Relaxed structures: Bi2InSbTe6

Sheets with different numbers of (001) layers were taken from layered Bi2InSbTe6, stacked as in the bulk. Indices refer to the conventional cell of the ordered crystal (Pm). Each sheet stands free in vacuum, and its atoms and in-plane lattice relaxed.

Bi2InSbTe6 (Pm), relaxed in r2SCAN+D3(BJ) (VASP):
{"group": "Pm", "cell": {"a": 7.499, "b": 4.336, "c": 10.588, "beta": 102.97}, "sites": [["Bi", "1a", 0.3933, 0, 0.1921], ["Bi", "1a", 0.6, 0, 0.7995], ["In", "1b", 0.1039, 0.5, 0.8111], ["Sb", "1b", 0.9003, 0.5, 0.194], ["Te", "1a", 0.0062, 0, 0.9933], ["Te", "1a", 0.2082, 0, 0.6559], ["Te", "1a", 0.7925, 0, 0.3533], ["Te", "1b", 0.2731, 0.5, 0.3614], ["Te", "1b", 0.4945, 0.5, 0.9983], ["Te", "1b", 0.728, 0.5, 0.641]]}

Bi2InSbTe6 (Pm), relaxed in PBE+D3(BJ) (VASP):
{"group": "Pm", "cell": {"a": 7.469, "b": 4.343, "c": 10.216, "beta": 103.06}, "sites": [["Bi", "1a", 0.3959, 0, 0.2012], ["Bi", "1a", 0.6, 0, 0.7958], ["In", "1b", 0.0994, 0.5, 0.8034], ["Sb", "1b", 0.8994, 0.5, 0.1962], ["Te", "1a", 0.0058, 0, 0.9934], ["Te", "1a", 0.2069, 0, 0.6427], ["Te", "1a", 0.7958, 0, 0.3654], ["Te", "1b", 0.2775, 0.5, 0.3767], ["Te", "1b", 0.498, 0.5, 0.9995], ["Te", "1b", 0.7213, 0.5, 0.6256]]}

A sheet of Bi2InSbTe6 (Pm), 1 layer, relaxed in r2SCAN+D3(BJ) (VASP):
10
Lattice="4.3175 0 0 0 7.4813 0 0 0 20.4742" pbc="T T F"
Te 2.159 1.162 6.513
Te 0 5.088 6.576
Sb 2.159 6.269 8.236
Bi 0 2.483 8.264
Te 0 0.062 10.302
Te 2.159 3.682 10.264
In 2.159 1.244 12.224
Bi 0 4.974 12.332
Te 0 2.386 13.829
Te 2.159 6.316 13.949

A sheet of Bi2InSbTe6 (Pm), 1 layer, relaxed in PBE+D3(BJ) (VASP):
10
Lattice="4.303 0 0 0 7.432 0 0 0 20.4742" pbc="T T F"
Te 2.152 1.147 6.491
Te 0 5.075 6.572
Bi 0 2.475 8.228
Sb 2.152 6.219 8.288
Te 0 0.06 10.294
Te 2.152 3.667 10.254
In 2.152 1.224 12.242
Bi 0 4.944 12.302
Te 0 2.374 13.849
Te 2.152 6.259 13.968

A sheet of Bi2InSbTe6 (Pm), 2 layers, relaxed in r2SCAN+D3(BJ) (VASP):
20
Lattice="4.3272 0 0 0 7.4861 0 0 0 30.4265" pbc="T T F"
Te 2.164 1.15 6.306
Te 0 5.074 6.371
Sb 2.164 6.248 8.024
Bi 0 2.465 8.052
Te 2.164 3.674 10.05
Te 0 0.034 10.089
In 2.164 1.202 11.999
Bi 0 4.943 12.118
Te 0 2.35 13.597
Te 2.164 6.278 13.75
Te 2.164 3.526 16.676
Te 0 7.437 16.756
Sb 2.164 1.139 18.41
Bi 0 4.834 18.433
Te 2.164 6.039 20.422
Te 0 2.406 20.471
In 2.164 3.57 22.389
Bi 0 7.314 22.491
Te 0 4.722 23.982
Te 2.164 1.161 24.113

A sheet of Bi2InSbTe6 (Pm), 2 layers, relaxed in PBE+D3(BJ) (VASP):
20
Lattice="4.3183 0 0 0 7.4522 0 0 0 30.4265" pbc="T T F"
Te 2.159 1.132 6.475
Te 0 5.067 6.558
Bi 0 2.453 8.207
Sb 2.159 6.204 8.261
Te 2.159 3.661 10.224
Te 0 0.033 10.274
In 2.159 1.171 12.201
Bi 0 4.915 12.261
Te 0 2.349 13.801
Te 2.159 6.214 13.957
Te 2.159 3.522 16.464
Te 0 7.413 16.571
Bi 0 4.819 18.223
Sb 2.159 1.13 18.276
Te 2.159 6.038 20.223
Te 0 2.397 20.278
In 2.159 3.551 22.215
Bi 0 7.293 22.278
Te 0 4.71 23.808
Te 2.159 1.151 23.944
